Crystal record: Nb2CoCuAl4 (R-3m)

This crystal was derived from Ti2CoCuAl4 (R-3m; itself made from RuNiAl2 by substitution) by replacing Ti by Nb.

How was it computed?
The geometry is from r2SCAN (VASP, 500 eV cutoff) under symmetry constraints. Values from PBEsol (VASP) and the machine-learned potential SevenNet-0 follow a separate relaxation.

Computing times, on virtual CPUs of a shared Intel Xeon server
Method | k-points | One run
r2SCAN (VASP) | 10×10×10 | not given
r2SCAN (GPAW) | 10×10×10 | 15 min on 8 CPUs
PBEsol (VASP) | 10×10×10 | not given
OFR2 (VASP) | 10×10×10 | not given
SevenNet-0 | n/a | under 1 s on 1 CPU
One run is the wall time to compute the 8-atom cell from scratch, at fixed geometry with those k-points, plus any analysis of its bands, orbitals and charges, which differs between methods.

A machine-learned potential finds that this structure, once disturbed, distorts and gains at least 165 meV per atom. The properties listed below are for a state with no moment on Co. The density of states is a broadened average over interpolated bands, and can be 20% or more from the value at the Fermi level itself.

Where are the atoms?
The crystal is trigonal (R-3m). Its primitive cell in fractional coordinates:
a, b, c = 4.405, 4.405, 7.357 Å; α, β, γ = 90°, 107.42°, 120°
Al 0.7334 0.3667 0.1001
Al 0.2228 0.1114 0.3342
Al 0.7772 0.8886 0.6658
Al 0.2666 0.6333 0.8999
Nb 0.5297 0.7649 0.2946
Nb 0.4703 0.2351 0.7054
Co 0 0 0
Cu 0 0.5 0.5

What does the calculation predict?
Method | Formation energy (eV/atom) | Volume per atom (Å³) | Density of states at E_F (states/eV per atom)
r2SCAN | −0.097 | 14.50 | 0.65
PBEsol | −0.092 | 14.38 | 0.77
SevenNet-0 | −0.129 | 14.77 | n/a

It has no band gap in r2SCAN, and the states at the Fermi level are mainly Nb d.

What is known of its stability?
At 0 K, SevenNet-0 finds it unstable against strain.